Monoclinic InGa5P3Sb3 from first principles

InGa5P3Sb3 was built from InGa5As3Sb3 (Cm; itself made from GaAs by substitution) by replacing As by P.

The geometry is from PBE (VASP, 450 eV cutoff) under symmetry constraints. Single-point runs followed with the hybrid HSE06 (VASP). Values from the machine-learned potential SevenNet-l3i5 follow a separate relaxation.

Computing times, on virtual CPUs of a shared server
Method | k-points | One run
PBE (VASP) | 6×6×2 | not given
r2SCAN (GPAW) | 6×6×2 | 21 min on 8 CPUs
HSE06 (VASP) | 3×3×1 | not given
SevenNet-l3i5 | n/a | under 1 s on 1 CPU
One run is the wall time to compute the 12-atom cell from scratch, at fixed geometry with those k-points, plus any analysis of its bands, orbitals and charges, which differs between methods.

The formation energy's elemental references include orthorhombic P.

{"space_group": "Cm (No. 8)", "abc_angstrom": [13.895, 4.198, 11.856], "angles": [90, 115.12, 90], "sites": [["Ga", "2a", 0.0141, 0, 0.0155], ["Ga", "2a", 0.3303, 0, 0.1854], ["Ga", "2a", 0.9848, 0, 0.4857], ["Ga", "2a", 0.3379, 0, 0.6481], ["Ga", "2a", 0.6754, 0, 0.8322], ["P", "2a", 0.4874, 0, 0.3776], ["P", "2a", 0.8357, 0, 0.5377], ["P", "2a", 0.1673, 0, 0.2109], ["In", "2a", 0.6581, 0, 0.3343], ["Sb", "2a", 0.1665, 0, 0.6938], ["Sb", "2a", 0.5035, 0, 0.8743], ["Sb", "2a", 0.839, 0, 0.0544]]}

In has 4 P at 2.59 to 2.63 Å.

At 0 K, SevenNet-l3i5 finds no imaginary vibration in a supercell of 48 atoms.

Property | Method and value
Band gap (eV) | PBE gives 0.00, HSE06 gives 0.81
Formation energy (eV/atom) | PBE gives −0.220, SevenNet-l3i5 gives −0.228
Volume per atom (Å³) | PBE gives 26.09, SevenNet-l3i5 gives 25.75
Bulk modulus (GPa) | SevenNet-l3i5 gives 52

It has no band gap in PBE.